Relaxed structures: PtBiTe

Films of PtBiTe with (001) faces were cut to different thicknesses. Each has the bulk's composition, and bare surfaces. Indices refer to the conventional cell of the ordered crystal (P213). The in-plane lattice was held at the bulk's, and all atoms relaxed.

PtBiTe (P213), relaxed in PBE (GPAW):
{"group": "P2_13", "cell": {"a": 6.756}, "sites": [["Bi", "4a", 0.1313, 0.3687, 0.6313], ["Pt", "4a", 0.0054, 0.9946, 0.4946], ["Te", "4a", 0.1266, 0.1266, 0.1266]]}

The (001) surface of PtBiTe (P213), 6.8 Å film, relaxed in PBE (GPAW):
12
Lattice="6.7556 0 0 0 6.7556 0 0 0 18.1609" pbc="T T F"
Te 2.707 4.24 6.411
Bi 1.34 1.047 6.566
Pt 3.593 6.607 7.531
Pt 0.485 3.398 7.714
Te 6.166 5.873 7.961
Bi 4.383 2.479 8.207
Bi 2.373 5.857 9.954
Te 0.589 2.495 10.2
Pt 6.271 0.02 10.447
Pt 3.162 3.229 10.63
Bi 5.416 4.425 11.595
Te 4.049 0.862 11.75

The (001) surface of PtBiTe (P213), 10.1 Å film, relaxed in PBE (GPAW):
18
Lattice="6.7556 0 0 0 6.7556 0 0 0 21.5441" pbc="T T F"
Bi 1.036 1.345 6.553
Te 2.415 4.628 6.607
Pt 3.356 0.239 7.572
Pt 0.136 3.701 7.705
Bi 4.246 2.801 8.149
Te 5.933 6.224 8.108
Bi 2.446 5.848 9.94
Te 0.839 2.53 10.02
Pt 6.686 0.055 10.726
Pt 3.308 3.323 10.818
Te 4.217 0.848 11.524
Bi 5.824 4.286 11.604
Bi 0.868 0.577 13.395
Te 2.555 3.91 13.436
Pt 3.514 6.433 13.84
Pt 6.734 3.139 13.972
Te 5.792 5.506 14.937
Bi 4.413 2.033 14.991

The (001) surface of PtBiTe (P213), 13.5 Å film, relaxed in PBE (GPAW):
24
Lattice="6.7556 0 0 0 6.7556 0 0 0 24.9273" pbc="T T F"
Bi 1.051 1.147 6.519
Te 2.474 4.432 6.564
Pt 3.39 0.066 7.541
Pt 0.177 3.532 7.65
Te 5.973 6.037 8.111
Bi 4.284 2.616 8.15
Bi 2.471 5.714 9.919
Te 0.891 2.357 9.979
Pt 3.355 3.185 10.815
Pt 6.713 6.646 10.761
Te 4.221 0.696 11.641
Bi 5.889 4.106 11.633
Bi 0.866 0.728 13.294
Te 2.535 4.074 13.287
Pt 3.4 6.563 14.112
Pt 0.042 3.268 14.166
Te 5.865 5.734 14.948
Bi 4.285 2.336 15.008
Te 0.783 2.659 16.817
Bi 2.471 5.994 16.777
Pt 6.578 0.154 17.277
Pt 3.366 3.444 17.386
Te 4.282 1.054 18.363
Bi 5.704 4.525 18.409
